Crystal record: Sr4Cu6AlGa (Fmm2)

This crystal was built from Sr2Au3Ga (Pmm2) by replacing 50% of the Ga by Al in an ordered pattern, then replacing Au by Cu.

Method
We optimised the atoms and lattice with plane-wave r2SCAN in our DFT code, keeping the symmetry. For comparison we relaxed it with the hybrid HSE06 (our DFT code), PBEsol (our DFT code) and the machine-learned potential PET-OMAD-S.

Computing times, on virtual CPUs of a shared Intel Xeon server
Method | k-points | One run
r2SCAN (our DFT code) | 5×5×5 | 3.4 min on 2 CPUs
r2SCAN (VASP) | 5×5×5 | not given
PBEsol (our DFT code) | 5×5×5 | 5 min on 1 CPU
HISS (our DFT code) | 5×5×5 | 3.4 min on 8 CPUs
HSE06 (our DFT code) | 5×5×5 | 3.6 min on 8 CPUs
PET-OMAD-S | n/a | under 1 s on 1 CPU
One run is the wall time to compute the 12-atom cell from scratch, at fixed geometry with those k-points, plus any analysis of its bands, orbitals and charges, which differs between methods.

HSE06 tends to make a metal's bands too wide and its moments too large, so a GGA is often nearer to measurement. The density of states is a broadened average over interpolated bands, and can be 20% or more from the value at the Fermi level itself.

Structure
data_Sr4Cu6AlGa
_symmetry_space_group_name_H-M 'Fmm2'
_symmetry_Int_Tables_number 42
_cell_length_a 8.654
_cell_length_b 8.706
_cell_length_c 14.756
_cell_angle_alpha 90
_cell_angle_beta 90
_cell_angle_gamma 90
loop_
_atom_site_label
_atom_site_fract_x
_atom_site_fract_y
_atom_site_fract_z
Al1 0 0 0.409
Ga1 0 0 0.9093
Sr1 0.25 0.25 0.4987
Sr2 0 0.2514 0.2397
Cu1 0.2493 0 0.1606
Cu2 0.2499 0 0.327
Cu3 0 0 0.0775
Cu4 0 0 0.5777

Properties
Property | r2SCAN | HSE06 | PBEsol | PET-OMAD-S
Formation energy (eV/atom) | −0.109 | −0.107 | −0.080 | −0.083
Volume per atom (Å³) | 23.16 | 24.06 | 22.36 | 22.38
Bulk modulus (GPa) | n/a | n/a | n/a | 48
Density of states within 0.4 eV of E_F (states/eV per atom) | 0.54 | 0.47 | 0.56 | n/a

It has no band gap in r2SCAN. It has none in HISS or HSE06 either.

Stability
At 0 K, PET-OMAD-S finds no imaginary vibration in a supercell of 48 atoms.